Relaxed structures: SnSi3C2Ge2

The amount of Bi in strained SnSi3C2Ge2 was varied, by putting it in place of one Ge atom (2-fold site) in cells of 32 and 16 atoms. In each cell the atoms and the lattice normal to the strained plane relaxed.

SnSi3C2Ge2 (Pmm2), under +3% of biaxial strain in the (001) plane (on the ordered crystal's own axes), relaxed in r2SCAN (VASP):
{"group": "Pmm2", "cell": {"a": 3.222, "b": 8.071, "c": 5.284}, "sites": [["C", "2g", 0, 0.1998, 0.2652], ["Ge", "1c", 0.5, 0, 0.7513], ["Ge", "1d", 0.5, 0.5, 0.64], ["Si", "1a", 0, 0, 0.0854], ["Si", "2h", 0.5, 0.2233, 0.4494], ["Sn", "1b", 0, 0.5, 0.0941]]}

Bi substituting for Ge (2-fold site) in SnSi3C2Ge2 (Pmm2), under +3% of biaxial strain in the (001) plane (on the ordered crystal's own axes), 12.5% Bi, relaxed in PBEsol (GPAW):
{"group": "Fmm2", "cell": {"a": 12.886, "b": 16.142, "c": 10.811}, "sites": [["Bi", "4a", 0, 0, 0.7133], ["C", "16e", 0.1256, 0.1497, 0.5057], ["C", "16e", 0.1258, 0.1528, 0.0068], ["Ge", "4a", 0, 0, 0.1801], ["Ge", "8b", 0.25, 0.25, 0.2475], ["Ge", "8c", 0, 0.2463, 0.2505], ["Ge", "8d", 0.2352, 0, 0.1952], ["Si", "8c", 0, 0.1397, 0.0939], ["Si", "8c", 0, 0.1464, 0.5947], ["Si", "16e", 0.127, 0.249, 0.417], ["Si", "16e", 0.2499, 0.1386, 0.5982], ["Sn", "8d", 0.1214, 0, 0.4219], ["Sn", "8d", 0.1359, 0, 0.9441]]}

Bi substituting for Ge (2-fold site) in SnSi3C2Ge2 (Pmm2), under +3% of biaxial strain in the (001) plane (on the ordered crystal's own axes), 12.5% Bi, relaxed in LDA (CP2K):
{"group": "Fmm2", "cell": {"a": 12.886, "b": 16.142, "c": 10.588}, "sites": [["Bi", "4a", 0, 0, 0.7136], ["C", "16e", 0.1254, 0.1511, 0.5078], ["C", "16e", 0.1259, 0.1535, 0.0078], ["Ge", "4a", 0, 0, 0.1763], ["Ge", "8b", 0.25, 0.25, 0.2489], ["Ge", "8c", 0, 0.2458, 0.2514], ["Ge", "8d", 0.2339, 0, 0.192], ["Si", "8c", 0, 0.1397, 0.094], ["Si", "8c", 0, 0.147, 0.5962], ["Si", "16e", 0.1267, 0.2491, 0.4167], ["Si", "16e", 0.2499, 0.1393, 0.5991], ["Sn", "8d", 0.1207, 0, 0.4195], ["Sn", "8d", 0.1381, 0, 0.9404]]}

Bi substituting for Ge (2-fold site) in SnSi3C2Ge2 (Pmm2), under +3% of biaxial strain in the (001) plane (on the ordered crystal's own axes), 25% Bi, relaxed in PBEsol (GPAW):
16
Lattice="-3.2216 0 5.4965 3.2216 0 5.4965 0 8.071 0" pbc="T T T"
Si -1.611 1.635 3.112
Si 1.611 1.775 3.07
Si 1.611 6.296 3.07
Si -1.611 6.436 3.112
C 0.007 1.571 4.062
C 0.007 6.5 4.062
Sn -0.079 4.035 4.788
Si -0.008 0 5.069
Ge -1.611 0 6.892
Ge 1.611 0 6.855
Bi 1.611 4.035 7.357
Ge -1.611 4.035 7.521
C -0.007 1.571 9.558
C -0.007 6.5 9.558
Sn 0.079 4.035 10.285
Si 0.008 0 10.566

Bi substituting for Ge (2-fold site) in SnSi3C2Ge2 (Pmm2), under +3% of biaxial strain in the (001) plane (on the ordered crystal's own axes), 25% Bi, relaxed in r2SCAN (VASP):
16
Lattice="-3.2216 0 5.5026 3.2216 0 5.5026 0 8.071 0" pbc="T T T"
Si -1.611 1.625 3.103
Si 1.611 1.754 3.075
Si 1.611 6.317 3.075
Si -1.611 6.446 3.103
C 0.003 1.55 4.052
C 0.003 6.521 4.052
Sn -0.092 4.035 4.804
Si -0.009 0 5.079
Ge 1.611 0 6.848
Ge -1.611 0 6.886
Bi 1.611 4.035 7.357
Ge -1.611 4.035 7.618
C -0.003 1.55 9.554
C -0.003 6.521 9.554
Sn 0.092 4.035 10.306
Si 0.009 0 10.582

Bi substituting for Ge (2-fold site) in SnSi3C2Ge2 (Pmm2), under +3% of biaxial strain in the (001) plane (on the ordered crystal's own axes), 25% Bi, relaxed in LDA (CP2K):
16
Lattice="-3.2216 0 5.3948 3.2216 0 5.3948 0 8.071 0" pbc="T T T"
Si -1.611 1.632 3.039
Si 1.611 1.759 3.017
Si 1.611 6.312 3.017
Si -1.611 6.439 3.039
C 0.001 1.551 3.971
C 0.001 6.52 3.971
Sn -0.105 4.035 4.715
Si -0.012 0 4.977
Ge 1.611 0 6.717
Ge -1.611 0 6.761
Bi 1.611 4.035 7.203
Ge -1.611 4.035 7.469
C -0.001 1.551 9.366
C -0.001 6.52 9.366
Sn 0.105 4.035 10.11
Si 0.012 0 10.371
